Relaxed structures: GeSi3

In GeSi3, every Ge atom was replaced by C or Sn. Each began in the structure of GeSi3, and the atoms and the lattice relaxed within its symmetry.

GeSi3 (P3m1), relaxed in r2SCAN+rVV10:
{"group": "P3m1", "cell": {"a": 3.86, "c": 19.155}, "sites": [["Ge", "1b", "1/3", "2/3", 0.1456], ["Ge", "1b", "1/3", "2/3", 0.3554], ["Ge", "1c", "2/3", "1/3", 0.8535], ["Si", "1b", "1/3", "2/3", 0.0198], ["Si", "1b", "1/3", "2/3", 0.4811], ["Si", "1b", "1/3", "2/3", 0.6867], ["Si", "1b", "1/3", "2/3", 0.8101], ["Si", "1c", "2/3", "1/3", 0.1889], ["Si", "1c", "2/3", "1/3", 0.312], ["Si", "1c", "2/3", "1/3", 0.5219], ["Si", "1c", "2/3", "1/3", 0.6456], ["Si", "1c", "2/3", "1/3", 0.9794]]}

GeSi3 (P3m1), relaxed in HISS+SOC:
{"group": "P3m1", "cell": {"a": 3.853, "c": 19.099}, "sites": [["Ge", "1b", "1/3", "2/3", 0.1456], ["Ge", "1b", "1/3", "2/3", 0.3553], ["Ge", "1c", "2/3", "1/3", 0.8534], ["Si", "1b", "1/3", "2/3", 0.0197], ["Si", "1b", "1/3", "2/3", 0.4812], ["Si", "1b", "1/3", "2/3", 0.6867], ["Si", "1b", "1/3", "2/3", 0.8102], ["Si", "1c", "2/3", "1/3", 0.1889], ["Si", "1c", "2/3", "1/3", 0.3121], ["Si", "1c", "2/3", "1/3", 0.5219], ["Si", "1c", "2/3", "1/3", 0.6457], ["Si", "1c", "2/3", "1/3", 0.9793]]}

CSi3 (P3m1), relaxed in r2SCAN+rVV10:
{"group": "P3m1", "cell": {"a": 3.401, "c": 17.571}, "sites": [["C", "1b", "1/3", "2/3", 0.1449], ["C", "1b", "1/3", "2/3", 0.343], ["C", "1c", "2/3", "1/3", 0.8669], ["Si", "1b", "1/3", "2/3", 0.0365], ["Si", "1b", "1/3", "2/3", 0.4517], ["Si", "1b", "1/3", "2/3", 0.7027], ["Si", "1b", "1/3", "2/3", 0.836], ["Si", "1c", "2/3", "1/3", 0.1766], ["Si", "1c", "2/3", "1/3", 0.3109], ["Si", "1c", "2/3", "1/3", 0.5119], ["Si", "1c", "2/3", "1/3", 0.6434], ["Si", "1c", "2/3", "1/3", 0.9756]]}

CSi3 (P3m1), relaxed in HISS+SOC:
{"group": "P3m1", "cell": {"a": 3.399, "c": 17.45}, "sites": [["C", "1b", "1/3", "2/3", 0.1446], ["C", "1b", "1/3", "2/3", 0.3434], ["C", "1c", "2/3", "1/3", 0.8671], ["Si", "1b", "1/3", "2/3", 0.0356], ["Si", "1b", "1/3", "2/3", 0.4526], ["Si", "1b", "1/3", "2/3", 0.7017], ["Si", "1b", "1/3", "2/3", 0.8359], ["Si", "1c", "2/3", "1/3", 0.1763], ["Si", "1c", "2/3", "1/3", 0.3115], ["Si", "1c", "2/3", "1/3", 0.5113], ["Si", "1c", "2/3", "1/3", 0.6438], ["Si", "1c", "2/3", "1/3", 0.9763]]}

SnSi3 (P3m1), relaxed in HISS+SOC:
{"group": "P3m1", "cell": {"a": 4.007, "c": 19.953}, "sites": [["Si", "1b", "1/3", "2/3", 0.0153], ["Si", "1b", "1/3", "2/3", 0.49], ["Si", "1b", "1/3", "2/3", 0.6825], ["Si", "1b", "1/3", "2/3", 0.8004], ["Si", "1c", "2/3", "1/3", 0.1941], ["Si", "1c", "2/3", "1/3", 0.3113], ["Si", "1c", "2/3", "1/3", 0.5265], ["Si", "1c", "2/3", "1/3", 0.6455], ["Si", "1c", "2/3", "1/3", 0.9795], ["Sn", "1b", "1/3", "2/3", 0.1453], ["Sn", "1b", "1/3", "2/3", 0.3602], ["Sn", "1c", "2/3", "1/3", 0.8495]]}

SnSi3 (P3m1), held on the lattice of GeSi3, relaxed in r2SCAN:
{"group": "P3m1", "cell": {"a": 3.868, "c": 19.189}, "sites": [["Si", "1b", "1/3", "2/3", 0.0133], ["Si", "1b", "1/3", "2/3", 0.4928], ["Si", "1b", "1/3", "2/3", 0.6805], ["Si", "1b", "1/3", "2/3", 0.7987], ["Si", "1c", "2/3", "1/3", 0.1947], ["Si", "1c", "2/3", "1/3", 0.3114], ["Si", "1c", "2/3", "1/3", 0.5265], ["Si", "1c", "2/3", "1/3", 0.646], ["Si", "1c", "2/3", "1/3", 0.9798], ["Sn", "1b", "1/3", "2/3", 0.143], ["Sn", "1b", "1/3", "2/3", 0.3633], ["Sn", "1c", "2/3", "1/3", 0.85]]}

SnSi3 (P3m1), held on the lattice of GeSi3, relaxed in PBEsol:
{"group": "P3m1", "cell": {"a": 3.863, "c": 19.146}, "sites": [["Si", "1b", "1/3", "2/3", 0.0124], ["Si", "1b", "1/3", "2/3", 0.4942], ["Si", "1b", "1/3", "2/3", 0.6795], ["Si", "1b", "1/3", "2/3", 0.798], ["Si", "1c", "2/3", "1/3", 0.1948], ["Si", "1c", "2/3", "1/3", 0.3116], ["Si", "1c", "2/3", "1/3", 0.5266], ["Si", "1c", "2/3", "1/3", 0.6462], ["Si", "1c", "2/3", "1/3", 0.98], ["Sn", "1b", "1/3", "2/3", 0.1422], ["Sn", "1b", "1/3", "2/3", 0.3645], ["Sn", "1c", "2/3", "1/3", 0.8502]]}

SnSi3 (P3m1), held on the lattice of GeSi3, relaxed in r2SCAN+rVV10:
{"group": "P3m1", "cell": {"a": 3.86, "c": 19.156}, "sites": [["Si", "1b", "1/3", "2/3", 0.0132], ["Si", "1b", "1/3", "2/3", 0.493], ["Si", "1b", "1/3", "2/3", 0.6804], ["Si", "1b", "1/3", "2/3", 0.7986], ["Si", "1c", "2/3", "1/3", 0.1947], ["Si", "1c", "2/3", "1/3", 0.3114], ["Si", "1c", "2/3", "1/3", 0.5265], ["Si", "1c", "2/3", "1/3", 0.646], ["Si", "1c", "2/3", "1/3", 0.9799], ["Sn", "1b", "1/3", "2/3", 0.1428], ["Sn", "1b", "1/3", "2/3", 0.3635], ["Sn", "1c", "2/3", "1/3", 0.8502]]}

SnSi3 (P3m1), held on the lattice of GeSi3, relaxed in HISS+SOC:
{"group": "P3m1", "cell": {"a": 3.853, "c": 19.102}, "sites": [["Si", "1b", "1/3", "2/3", 0.014], ["Si", "1b", "1/3", "2/3", 0.4915], ["Si", "1b", "1/3", "2/3", 0.6813], ["Si", "1b", "1/3", "2/3", 0.7997], ["Si", "1c", "2/3", "1/3", 0.1941], ["Si", "1c", "2/3", "1/3", 0.3114], ["Si", "1c", "2/3", "1/3", 0.5262], ["Si", "1c", "2/3", "1/3", 0.6459], ["Si", "1c", "2/3", "1/3", 0.98], ["Sn", "1b", "1/3", "2/3", 0.1436], ["Sn", "1b", "1/3", "2/3", 0.362], ["Sn", "1c", "2/3", "1/3", 0.8503]]}
